Relaxed structures: GaAl2N3

Biaxial strain was applied to GaAl2N3 in the (001) plane. Positive strain is tensile. The atoms and the rest of the lattice relaxed, so that the only stress is the imposed one.

GaAl2N3 (Imm2), -2% biaxial strain in the (001) plane, relaxed in r2SCAN (VASP):
{"group": "Imm2", "cell": {"a": 3.059, "b": 9.177, "c": 4.499}, "sites": [["Al", "4d", 0, 0.1677, 0.9998], ["Ga", "2b", 0, 0.5, 0.0003], ["N", "2a", 0, 0, 0.2367], ["N", "4d", 0, 0.3289, 0.2567]]}

GaAl2N3 (Imm2), -2% biaxial strain in the (001) plane, relaxed in PBEsol (VASP):
{"group": "Imm2", "cell": {"a": 3.063, "b": 9.184, "c": 4.506}, "sites": [["Al", "4d", 0, 0.1676, 0.9998], ["Ga", "2b", 0, 0.5, 0.0002], ["N", "2a", 0, 0, 0.2386], ["N", "4d", 0, 0.3295, 0.2559]]}

GaAl2N3 (Imm2), -1% biaxial strain in the (001) plane, relaxed in r2SCAN (VASP):
{"group": "Imm2", "cell": {"a": 3.09, "b": 9.271, "c": 4.455}, "sites": [["Al", "4d", 0, 0.1677, 0.9997], ["Ga", "2b", 0, 0.5, 0.0004], ["N", "2a", 0, 0, 0.2364], ["N", "4d", 0, 0.3289, 0.2568]]}

GaAl2N3 (Imm2), -1% biaxial strain in the (001) plane, relaxed in PBEsol (VASP):
{"group": "Imm2", "cell": {"a": 3.094, "b": 9.278, "c": 4.46}, "sites": [["Al", "4d", 0, 0.1676, 0.9997], ["Ga", "2b", 0, 0.5, 0.0002], ["N", "2a", 0, 0, 0.2383], ["N", "4d", 0, 0.3295, 0.256]]}

GaAl2N3 (Imm2), +1% biaxial strain in the (001) plane, relaxed in r2SCAN (VASP):
{"group": "Imm2", "cell": {"a": 3.153, "b": 9.458, "c": 4.361}, "sites": [["Al", "4d", 0, 0.1676, 0.9997], ["Ga", "2b", 0, 0.5, 0.0004], ["N", "2a", 0, 0, 0.2359], ["N", "4d", 0, 0.329, 0.2572]]}

GaAl2N3 (Imm2), +1% biaxial strain in the (001) plane, relaxed in PBEsol (VASP):
{"group": "Imm2", "cell": {"a": 3.157, "b": 9.465, "c": 4.363}, "sites": [["Al", "4d", 0, 0.1675, 0.9997], ["Ga", "2b", 0, 0.5, 0.0003], ["N", "2a", 0, 0, 0.2377], ["N", "4d", 0, 0.3296, 0.2563]]}

GaAl2N3 (Imm2), +2% biaxial strain in the (001) plane, relaxed in r2SCAN (VASP):
{"group": "Imm2", "cell": {"a": 3.184, "b": 9.552, "c": 4.311}, "sites": [["Al", "4d", 0, 0.1675, 0.9997], ["Ga", "2b", 0, 0.5, 0.0004], ["N", "2a", 0, 0, 0.2355], ["N", "4d", 0, 0.329, 0.2574]]}

GaAl2N3 (Imm2), +2% biaxial strain in the (001) plane, relaxed in PBEsol (VASP):
{"group": "Imm2", "cell": {"a": 3.188, "b": 9.559, "c": 4.311}, "sites": [["Al", "4d", 0, 0.1674, 0.0004], ["Ga", "2b", 0, 0.5, 0.9997], ["N", "2a", 0, 0, 0.7626], ["N", "4d", 0, 0.3296, 0.7435]]}

GaAl2N3 (Imm2), +2% biaxial strain in the (001) plane, other dimensions held, relaxed in r2SCAN (VASP):
{"group": "Imm2", "cell": {"a": 3.184, "b": 9.552, "c": 4.409}, "sites": [["Al", "4d", 0, 0.1676, 0.0003], ["Ga", "2b", 0, 0.5, 0.9997], ["N", "2a", 0, 0, 0.7641], ["N", "4d", 0, 0.3289, 0.7429]]}

GaAl2N3 (Imm2), +2% biaxial strain in the (001) plane, other dimensions held, relaxed in PBEsol (VASP):
{"group": "Imm2", "cell": {"a": 3.188, "b": 9.559, "c": 4.412}, "sites": [["Al", "4d", 0, 0.1675, 0.0003], ["Ga", "2b", 0, 0.5, 0.9999], ["N", "2a", 0, 0, 0.7622], ["N", "4d", 0, 0.3295, 0.7437]]}
